Relaxed structures: Ti2CrTa3C6

In Ti2CrTa3C6, one C atom in 12 (next to 2 Cr, 3 Ta and 1 Ti) was replaced by B, N or Si. All runs used one cell of 24 atoms, in which the atoms and the lattice relaxed.

Ti2CrTa3C6 (P-1), spin-polarized, relaxed in PBEsol:
{"group": "P-1", "cell": {"a": 3.093, "b": 5.284, "c": 8.083, "alpha": 71.37, "beta": 78.99, "gamma": 90.0}, "sites": [["C", "2i", 0.083, 0.9081, 0.8341], ["C", "2i", 0.2496, 0.7518, 0.5008], ["C", "2i", 0.4199, 0.5765, 0.1602], ["Cr", "1c", 0, 0.5, 0], ["Ta", "1d", 0.5, 0, 0], ["Ta", "2i", 0.1647, 0.3332, 0.6703], ["Ti", "2i", 0.3354, 0.1695, 0.3293]]}

N substituting for C (next to 2 Cr, 3 Ta and 1 Ti) in Ti2CrTa3C6 (P-1), 1 in 12, spin-polarized, relaxed in PBEsol:
24
Lattice="-1.7359 -3.089 4.9806 1.734 -3.0879 -4.9806 7.9506 1.5466 0.0183" pbc="T T T"
C 8.209 -1.539 -4.498
Ta 3.813 -3.104 -3.331
N 2.317 -1.542 -2.888
Cr 8.743 -1.567 -2.43
C 7.423 -3.087 -2.088
Ta 5.901 -1.543 -1.653
C 4.398 -3.085 -1.233
C 4.403 0 -1.234
Ti 2.917 -1.544 -0.859
Ti 2.913 -4.631 -0.846
C 1.475 -3.087 -0.457
Ta 0.003 -4.632 0.01
Ta -0.005 -1.545 0.016
C 6.475 -1.545 0.483
Ti 5.022 -0.003 0.849
Ti 5.032 -3.083 0.85
C 3.55 -4.631 1.238
C 3.551 -1.543 1.23
Ta 2.082 -3.069 1.651
C 0.55 -1.544 2.111
Cr 7.018 -1.52 2.555
C 5.685 -3.087 2.89
Ta 4.169 -1.543 3.331
C -0.259 -3.09 4.524

Si substituting for C (next to 2 Cr, 3 Ta and 1 Ti) in Ti2CrTa3C6 (P-1), 1 in 12, spin-polarized, relaxed in PBEsol:
24
Lattice="-1.6055 -3.1208 5.1156 1.6057 -3.1168 -5.1131 7.9267 1.5591 0.2162" pbc="T T T"
C 5.172 -1.549 -3.688
Ta 3.663 -3.147 -3.228
Cr 8.547 -1.871 -2.776
Si 1.711 -1.559 -2.483
C 7.286 -3.118 -2.033
Ta 5.885 -1.553 -1.566
C 4.398 -3.121 -1.116
C 4.383 0.003 -1.135
Ti 2.961 -4.67 -0.597
Ti 3.069 -1.571 -0.493
C 1.561 -3.137 -0.306
C 1.566 0.019 -0.307
Ta 0.066 -4.678 -0.098
Ta 0.082 -1.558 -0.087
C 6.47 -4.699 0.519
C 6.47 -1.536 0.515
Ti 4.999 0.013 0.94
Ti 5.073 -3.128 0.987
C 3.574 -1.57 1.481
Ta 2.066 -3.092 1.896
C 0.534 -1.562 2.152
Cr 6.94 -1.253 2.336
C 5.986 -3.126 3.032
Ta 4.268 -1.561 3.562
